Li2SiN2 (I4/mmm)

This crystal was modelled from Li2CN2 (I4/mmm) by replacing C by Si.

Method
Structure relaxed by PBEsol in the program Quantum ESPRESSO. Also run on that structure: G0W0@PBE (VASP). Relaxed separately: the machine-learned potential PET-MAD-S 1.6 and r2SCAN (VASP).

Computing times, on virtual CPUs of a shared server
Method | k-points | One run
PBEsol (Quantum ESPRESSO) | 7×7×7 | 53 s on 1 CPU
r2SCAN (VASP) | 7×7×7 | not given
HSE06 (VASP) | 4×4×4 | not given
G0W0@PBE (VASP) | 3×3×3 | not given
PET-MAD-S 1.6 | n/a | under 1 s on 1 CPU
One run is the wall time to compute the 5-atom cell from scratch, at fixed geometry with those k-points, plus any analysis of its bands, orbitals and charges, which differs between methods.

The G0W0@PBE k-mesh misses a band edge, which was reached by a step of 0.17 eV along the PBEsol bands.

Properties
Band gap (eV): PBEsol gives 0.73, G0W0@PBE gives 2.22, r2SCAN gives 1.16
Formation energy (eV/atom): PBEsol gives −0.414, PET-MAD-S 1.6 gives −0.500, r2SCAN gives −0.511
Volume per atom (Å³): PBEsol gives 13.63, PET-MAD-S 1.6 gives 14.03, r2SCAN gives 13.72
Mean static permittivity: PBEsol gives 6.7
Harmonic-mean electron mass (m_e): PBEsol gives 0.338, r2SCAN gives 0.381
Harmonic-mean hole mass (m_e): PBEsol gives 1.29, r2SCAN gives 1.31
Mean electronic permittivity: PBEsol gives 4.49
Highest TO phonon at Γ (cm⁻¹): PBEsol gives 1258, PET-MAD-S 1.6 gives 1312

In PBEsol the gap is indirect; the valence edge is mainly N p.

Stability
At 0 K, PBEsol finds almost no stiffness against one strain.

Structure
data_Li2SiN2
_symmetry_space_group_name_H-M 'I4/mmm'
_symmetry_Int_Tables_number 139
_cell_length_a 3.667
_cell_length_b 3.667
_cell_length_c 10.136
_cell_angle_alpha 90
_cell_angle_beta 90
_cell_angle_gamma 90
loop_
_atom_site_label
_atom_site_fract_x
_atom_site_fract_y
_atom_site_fract_z
Li1 0 0.5 0.25
Si1 0 0 0
N1 0 0 0.1582

Li has 4 N at 2.06 Å.